Pb2ZnS2Te (I4mm)

This crystal was built from Pb2CdS2Te (I4mm; itself made from PbS by substitution) by replacing Cd by Zn.

Method
The geometry is from PBE (VASP, 450 eV cutoff) under symmetry constraints. Single-point runs followed with the hybrid HSE06@PBE (GPAW). Values from the machine-learned potential MACE-MPA-0 follow a separate relaxation.

Computing times, on virtual CPUs of a shared server
Method | k-points | One run
PBE (VASP) | 9×9×9 | not given
HSE06@PBE (GPAW) | 5×5×5 | 25 min on 4 CPUs
MACE-MPA-0 | n/a | under 1 s on 1 CPU
One run is the wall time to compute the 6-atom cell from scratch, at fixed geometry with those k-points, plus any analysis of its bands, orbitals and charges, which differs between methods.

A machine-learned potential finds that this structure, once disturbed, distorts and gains at least 118 meV per atom. Spin-orbit coupling is left out of the properties listed below, though the crystal holds Pb and Te. The formation energy's elemental references include the S8 molecule.

Structure
The crystal is tetragonal, I4mm (No. 107), with a = 4.447 Å, c = 17.296 Å. Its sites are S 2a (0, 0, 0.1651), 2a (0, 0, 0.8089); Zn 2a (0, 0, 0.6770); Te 2a (0, 0, 0.5264); Pb 2a (0, 0, 0.0075), 2a (0, 0, 0.3151).

Properties
Method | Band gap (eV) | Formation energy (eV/atom) | Volume per atom (Å³) | Harmonic-mean electron mass (m_e)
PBE | 0.32 | −0.350 | 28.50 | 0.208
HSE06@PBE | 0.74 | n/a | n/a | n/a
MACE-MPA-0 | n/a | −0.367 | 30.19 | n/a

In PBE the gap is indirect; the conduction edge is mainly Zn s and Pb p. Local-orbital LDA in the program SIESTA disagrees on the band gap, giving 0.00 eV.

Stability
At 0 K, MACE-MPA-0 finds it unstable, with imaginary vibration at the zone centre (down to 132i cm⁻¹).